Crystal record: TiTa2NbC4 (R3m)

The starting structure is that of TaC (Fm-3m), with 1/4 of the Ta replaced by Nb and 1/4 of the Ta replaced by Ti in one ordered arrangement.

PBE: plane-wave DFT, gave the structure
PET-OMAD-S: machine-learned potential, relaxed for itself

Computing times, on virtual CPUs of a shared Intel Xeon (Granite Rapids) server
Method | k-points | One run
PBE | 14×14×14 | 3.1 min on 2 CPUs
PET-OMAD-S | n/a | under 1 s on 1 CPU
One run is the wall time to compute the 8-atom cell from scratch, at fixed geometry with those k-points, plus any analysis of its bands, orbitals and charges, which differs between methods.

The density of states is a broadened average over interpolated bands, and can be 20% or more from the value at the Fermi level itself. The formation energy's elemental references include diamond-cubic C.

Property | Method and value
Formation energy (eV/atom) | PBE gives −0.731, PET-OMAD-S gives −0.767
Volume per atom (Å³) | PBE gives 10.99, PET-OMAD-S gives 10.71
Bulk modulus (GPa) | PBE gives 297, PET-OMAD-S gives 278
Density of states at E_F (states/eV per atom) | PBE gives 0.32
Shear modulus (GPa) | PBE gives 210, PET-OMAD-S gives 156
Highest phonon at Γ (cm⁻¹) | PBE gives 684, PET-OMAD-S gives 696

It has no band gap in PBE.

At 0 K, PBE finds no imaginary vibration at the zone centre.

The crystal is trigonal (R3m). Its primitive cell in extended XYZ format, in Å:
8
Lattice="-3.1461 0 0 1.5731 -2.7246 0 1.5731 0.9082 10.2524" pbc="T T T"
C 1.573 -0.908 9.02
C 0 -1.816 6.409
C 0 0 3.827
C -1.573 -0.908 1.251
Ti 0 -1.816 10.247
Nb 0 0 7.73
Ta 1.573 -0.908 5.131
Ta 0 -1.816 2.521